Computed properties of WTa2V3C3 (P3m1)

This crystal was derived from TiTa2V3C3 (P3m1; itself made from Ta2C by substitution) by replacing Ti by W.

How was it computed?
The geometry is from r2SCAN (500 eV cutoff) under symmetry constraints. Values from the hybrid HSE06 follow a separate relaxation.

Computing times, on virtual CPUs of a shared Intel Xeon server
Method | k-points | One run
r2SCAN | 13×13×3 | 2 min on 1 CPU
r2SCAN+SOC | 13×13×3 | 2.4 min on 2 CPUs
HSE06 | 12×12×3 | 2.3 min on 6 CPUs
One run is the wall time to compute the 9-atom cell from scratch, at fixed geometry with those k-points, plus any analysis of its bands, orbitals and charges, which differs between methods.

The formation energy's elemental references include diamond-cubic C. The resistivity is only the part that phonons cause in a perfect, ordered crystal, by the Boltzmann equation with harmonic phonons and no thermal expansion. In tests, half of 74 compounds measured 1.1 to 2 times r2SCAN's value, or 1.2 to 2.1 times PBEsol's, in part from their defects. A quarter measured more, carbides often several times as much, and a few about a third less than was computed. Spin-orbit coupling is left out, and can matter with Ta or W: in tests with Ta, W, Re, Ir and Pt, leaving it out put the resistivity 4 to 36% low. The mean over directions is the inverse of the mean conductivity, and is near a polycrystal's value. HSE06 tends to make a metal's bands too wide and its moments too large, so a GGA is often nearer to measurement.

Where are the atoms?
Trigonal, P3m1 (No. 156), with a = 2.997 Å, c = 14.002 Å
C 1a (0, 0, 0.9990), 1a (0, 0, 0.3244), 1a (0, 0, 0.6621)
W 1b (1/3, 2/3, 0.0867)
V 1c (2/3, 1/3, 0.2471), 1c (2/3, 1/3, 0.5849), 1c (2/3, 1/3, 0.9227)
Ta 1b (1/3, 2/3, 0.4175), 1b (1/3, 2/3, 0.7556)

What does the calculation predict?
Formation energy (eV/atom): r2SCAN gives −0.531, HSE06 gives −0.562
Volume per atom (Å³): r2SCAN gives 12.10, HSE06 gives 11.93
Resistivity from phonons at 300 K (mean over directions), in μΩ cm: r2SCAN gives 25.2

It has no band gap in r2SCAN, and the states at the Fermi level are mainly V d and Ta d. It has none in HSE06 either.

What is known of its stability?
At 0 K, r2SCAN finds no imaginary vibration in a supercell of 450 atoms.